Tetragonal Tb2CoGa12 from first principles

The starting structure is that of Ce2NiGa12 (P4/nbm), with Ce replaced by Tb, and Ni replaced by Co.

VASP relaxed the atoms and the lattice in PBE, with PBE PAW potentials (Co, Ga_d, Tb_3), a 520 eV cutoff, Gaussian smearing of 0.1 eV and 5×5×2 k-points along the computed cell's own vectors. The spins are collinear and spin–orbit coupling is left out, so no moment has an orbital part. An atom's moment is the part within a sphere round it, so the atoms' moments needn't add up to the cell's.

Computing times, on virtual CPUs of a shared Intel Xeon server
Method | k-points | Work | Runs | Total CPU time
PBE (VASP) | 5×5×2 | 1 cell of 30 atoms, relaxed | 4 | 7.1 h
A total includes any relaxation, mostly from another method's geometry, and further runs for band edges, spin states, other properties or references, whose cells and meshes can differ.

The 4f electrons of Tb are frozen in the core, as in Tb³⁺, so no computed moment includes theirs. By Hund's rules the free ion has 9 μB, from spin and orbit together, and a crystal's field can lower that. The PBE formation energy is against the pure elements, each relaxed by the same method, and has no fitted corrections. In a test on known compounds, such values lay typically 0.05 eV per atom from measured enthalpies, and over 0.18 in one case of ten. It doesn't show whether the crystal is stable against other compounds.

The crystal is tetragonal, P4/nbm (No. 125, origin choice 1), with a = 5.960 Å, c = 15.636 Å. These and the sites are of the conventional cell, and the computed one has 30 atoms.

Element | Site | Position | Spin moment in PBE, without the 4f electrons of Tb (μB)
Co | 2c | 0, 1/2, 0 | 0.00
Ga | 8m | 0.1716, 0.3284, 0.4281 | 0.00
Ga | 4g | 0, 0, 0.3400 | 0.00
Ga | 8m | 0.2502, 0.2498, 0.0830 | 0.00
Ga | 4g | 0, 0, 0.1850 | 0.00
Tb | 4h | 0, 1/2, 0.2407 | 0.00

Property | Method and value
Net spin moment of the 30-atom cell, without the 4f electrons of Tb | PBE gives 0.00 μB
Formation energy | PBE gives −0.352 eV/atom
Volume | PBE gives 18.52 Å³ per atom

In PBE the state given has no atom with a moment of 0.1 μB or more, and no gap or one of under 0.1 eV. Its spins started with sizes of 2.5 μB on Co. The crystal was first relaxed from a start with parallel spins, and one other pattern of signs was then tried at that geometry. That ended with much the same moments as the first. An order that wasn't tried may lie lower. The relaxation kept the symmetry of the atoms and their starting spins. Any distortions of under 0.02 Å were then averaged out.